Relaxed structures: La3Pd6Zn2Al

The outermost plane of La on both faces of a (10-10) film of La3Pd6Zn2Al was replaced by Sc, Y or Ce. The film has 24 atoms in its cell. They relaxed, at the in-plane lattice that an earlier step gave it.

A (10-10) film of La3Pd6Zn2Al, about 10 Å thick (on the ordered crystal's own axes), relaxed in PBEsol:
24
Lattice="5.6568 0 0 0 8.6329 0 0 0 21.2749" pbc="T T F"
La 0 3.443 6.513
Pd 2.828 2.302 6.624
Zn 0 8.509 7.062
Pd 1.35 6.205 7.381
Pd 4.307 6.205 7.381
Al 2.828 4.307 8.103
La 2.828 8.553 8.303
Pd 1.33 2.428 8.947
Pd 4.326 2.428 8.947
Zn 0 0.307 9.85
La 0 5.451 9.841
Pd 2.828 6.123 9.927
Pd 0 2.51 11.348
La 2.828 3.182 11.433
Zn 2.828 8.326 11.425
Pd 1.498 6.205 12.328
Pd 4.159 6.205 12.328
La 0 0.08 12.972
Al 0 4.326 13.172
Pd 1.478 2.428 13.894
Pd 4.178 2.428 13.894
Zn 2.828 0.123 14.213
Pd 0 6.331 14.651
La 2.828 5.19 14.762

A (10-10) film of La3Pd6Zn2Al, about 10 Å thick (on the ordered crystal's own axes), relaxed in r2SCAN:
24
Lattice="5.6568 0 0 0 8.6329 0 0 0 21.2749" pbc="T T F"
La 0 3.342 6.411
Pd 2.828 2.242 6.581
Zn 0 8.424 6.752
Pd 1.358 6.166 7.206
Pd 4.299 6.166 7.206
Al 2.828 4.302 7.999
La 2.828 8.533 8.261
Pd 1.344 2.499 8.973
Pd 4.312 2.499 8.973
La 0 5.504 9.742
Zn 0 0.391 9.848
Pd 2.828 6.075 9.878
Pd 0 2.558 11.397
Zn 2.828 8.242 11.427
La 2.828 3.129 11.533
Pd 1.484 6.134 12.302
Pd 4.173 6.134 12.302
La 0 0.1 13.014
Al 0 4.331 13.276
Pd 1.471 2.467 14.068
Pd 4.186 2.467 14.068
Zn 2.828 0.209 14.523
Pd 0 6.391 14.693
La 2.828 5.291 14.864

A (10-10) film of La3Pd6Zn2Al, about 10 Å thick (on the ordered crystal's own axes), with Sc for the outermost La, relaxed in PBEsol (doubtful: the cells may differ in a second way, such as a distortion that only some of them made, so their differences needn't come from the stated change):
24
Lattice="5.6568 0 0 0 8.6329 0 0 0 21.2476" pbc="T T F"
Pd 2.828 1.911 6.429
Pd 1.39 4.307 7.031
Pd 4.267 4.307 7.031
Zn 0 6.544 7.15
Sc 0 1.97 7.514
La 2.828 8.237 8.113
Al 2.828 2.943 8.57
Pd 2.828 5.542 9.11
Zn 0 8.137 9.392
La 0 4.72 9.558
Pd 1.34 1.627 10.07
Pd 4.316 1.627 10.07
Pd 1.488 7.006 11.178
Pd 4.169 7.006 11.178
La 2.828 3.913 11.689
Zn 2.828 0.496 11.856
Pd 0 3.091 12.138
Al 0 5.69 12.677
La 0 0.396 13.135
Sc 2.828 6.663 13.734
Zn 2.828 2.089 14.097
Pd 1.438 4.326 14.216
Pd 4.218 4.326 14.216
Pd 0 6.722 14.818

A (10-10) film of La3Pd6Zn2Al, about 10 Å thick (on the ordered crystal's own axes), with Sc for the outermost La, relaxed in r2SCAN (doubtful: the cells may differ in a second way, such as a distortion that only some of them made, so their differences needn't come from the stated change):
24
Lattice="5.6568 0 0 0 8.6329 0 0 0 21.2476" pbc="T T F"
Pd 2.828 1.916 6.326
Pd 1.397 4.335 6.962
Pd 4.259 4.335 6.962
Zn 0 6.567 7.026
Sc 0 1.973 7.444
La 2.828 8.21 7.997
Al 2.828 2.932 8.491
Pd 2.828 5.531 9.115
Zn 0 8.14 9.421
La 0 4.761 9.517
Pd 1.343 1.645 10.019
Pd 4.313 1.645 10.019
Pd 1.485 6.988 11.228
Pd 4.172 6.988 11.228
La 2.828 3.872 11.73
Zn 2.828 0.493 11.826
Pd 0 3.102 12.133
Al 0 5.701 12.757
La 0 0.423 13.25
Sc 2.828 6.66 13.804
Zn 2.828 2.066 14.221
Pd 1.431 4.298 14.285
Pd 4.226 4.298 14.285
Pd 0 6.717 14.922

A (10-10) film of La3Pd6Zn2Al, about 10 Å thick (on the ordered crystal's own axes), with Y for the outermost La, relaxed in PBEsol (doubtful: the cells may differ in a second way, such as a distortion that only some of them made, so their differences needn't come from the stated change):
24
Lattice="5.6568 0 0 0 8.6329 0 0 0 21.2476" pbc="T T F"
Pd 2.828 1.983 6.352
Pd 1.404 4.453 7.005
Pd 4.253 4.453 7.005
Zn 0 6.67 7.149
Y 0 1.914 7.294
La 2.828 8.233 8.156
Al 2.828 2.996 8.512
Pd 2.828 5.554 9.139
La 0 4.738 9.531
Zn 0 8.161 9.475
Pd 1.346 1.68 10.034
Pd 4.311 1.68 10.034
Pd 1.482 6.953 11.213
Pd 4.174 6.953 11.213
La 2.828 3.895 11.717
Zn 2.828 0.472 11.772
Pd 0 3.079 12.109
Al 0 5.637 12.735
La 0 0.4 13.092
Y 2.828 6.719 13.954
Zn 2.828 1.963 14.099
Pd 1.425 4.18 14.242
Pd 4.232 4.18 14.242
Pd 0 6.649 14.895

A (10-10) film of La3Pd6Zn2Al, about 10 Å thick (on the ordered crystal's own axes), with Y for the outermost La, relaxed in r2SCAN (doubtful: the cells may differ in a second way, such as a distortion that only some of them made, so their differences needn't come from the stated change):
24
Lattice="5.6568 0 0 0 8.6329 0 0 0 21.2476" pbc="T T F"
Pd 2.828 2.002 6.244
Pd 1.412 4.491 6.936
Pd 4.245 4.491 6.936
Zn 0 6.704 7.013
Y 0 1.912 7.213
La 2.828 8.206 8.039
Al 2.828 2.99 8.433
Pd 2.828 5.543 9.149
La 0 4.78 9.487
Zn 0 8.166 9.509
Pd 1.349 1.695 9.98
Pd 4.308 1.695 9.98
Pd 1.479 6.938 11.268
Pd 4.177 6.938 11.268
Zn 2.828 0.467 11.739
La 2.828 3.853 11.761
Pd 0 3.09 12.099
Al 0 5.643 12.815
La 0 0.427 13.209
Y 2.828 6.721 14.035
Zn 2.828 1.929 14.235
Pd 1.417 4.142 14.311
Pd 4.24 4.142 14.311
Pd 0 6.631 15.003

A (10-10) film of La3Pd6Zn2Al, about 10 Å thick (on the ordered crystal's own axes), with Ce for the outermost La, spin-polarized, relaxed in PBEsol (doubtful: the cells may differ in a second way, such as a distortion that only some of them made, so their differences needn't come from the stated change):
24
Lattice="5.6568 0 0 0 8.6329 0 0 0 21.2476" pbc="T T F"
Zn 0 7.042 6.74
Pd 2.828 2.29 6.773
Ce 0 2.313 6.869
Pd 1.436 4.938 6.911
Pd 4.221 4.938 6.911
La 2.828 8.048 7.793
Al 2.828 3.827 8.634
Pd 1.42 1.8 9.307
Pd 4.237 1.8 9.307
La 0 5.29 9.463
Pd 2.828 6.067 9.753
Zn 0 8.524 10.345
Zn 2.828 0.108 10.902
Pd 0 2.566 11.494
La 2.828 3.342 11.785
Pd 1.408 6.833 11.941
Pd 4.248 6.833 11.941
Al 0 4.806 12.614
La 0 0.585 13.455
Pd 1.393 3.695 14.337
Pd 4.264 3.695 14.337
Ce 2.828 6.32 14.379
Zn 2.828 1.591 14.508
Pd 0 6.343 14.475
